Hf4GaGe (P4/nbm)

Hf4GaGe was modelled from Hf2Ge (I4/mcm) by making a 1 + 1 superlattice of Ge and Ga (001) planes.

How was it computed?
We optimised the atoms and lattice with plane-wave r2SCAN in VASP, keeping the symmetry. We then ran rMS-RPBEl (VASP) on the result. For comparison we relaxed it with PBEsol (GPAW) and the machine-learned potential PET-MAD-S 1.6.

Computing times, on virtual CPUs of a shared AMD EPYC server
Method | k-points | One run
r2SCAN (VASP) | 6×5×5 | not given
r2SCAN (GPAW) | 6×5×5 | 3.1 min on 6 CPUs
PBEsol (GPAW) | 6×5×5 | 3.7 min on 2 CPUs
rMS-RPBEl (VASP) | 6×5×5 | not given
PET-MAD-S 1.6 | n/a | under 1 s on 1 CPU
One run is the wall time to compute the 12-atom cell from scratch, at fixed geometry with those k-points, plus any analysis of its bands, orbitals and charges, which differs between methods.

rMS-RPBEl is a regularised meta-GGA “made simple”, meant for molecules on metals. The density of states is a broadened average over interpolated bands, and can be 20% or more from the value at the Fermi level itself.

Where are the atoms?
The crystal is tetragonal (P4/nbm). Its primitive cell in POSCAR format:
Hf4GaGe
1.0
0 0 5.2449
6.6431 0 0
0 6.6431 0
Ga Ge Hf
2 2 8
Direct
0.25 0.5 0.5
0.25 0 0
0.75 0 0
0.75 0.5 0.5
0.9991 0.6544 0.1544
0.5009 0.1544 0.6544
0.9991 0.3456 0.8456
0.5009 0.8456 0.3456
0.9991 0.8456 0.6544
0.5009 0.3456 0.1544
0.9991 0.1544 0.3456
0.5009 0.6544 0.8456

What is known of its stability?
At 0 K, PET-MAD-S 1.6 finds no imaginary vibration in a supercell of 24 atoms.

What does the calculation predict?
Formation energy (eV/atom): r2SCAN gives −0.608, PBEsol gives −0.580, PET-MAD-S 1.6 gives −0.617
Volume per atom (Å³): r2SCAN gives 19.29, PBEsol gives 19.08, PET-MAD-S 1.6 gives 19.30
Bulk modulus (GPa): PET-MAD-S 1.6 gives 111
Density of states within 0.4 eV of E_F (states/eV per atom): r2SCAN gives 0.66, PBEsol gives 0.74, rMS-RPBEl gives 0.73

It has no band gap in r2SCAN, and the states at the Fermi level are mainly Hf d.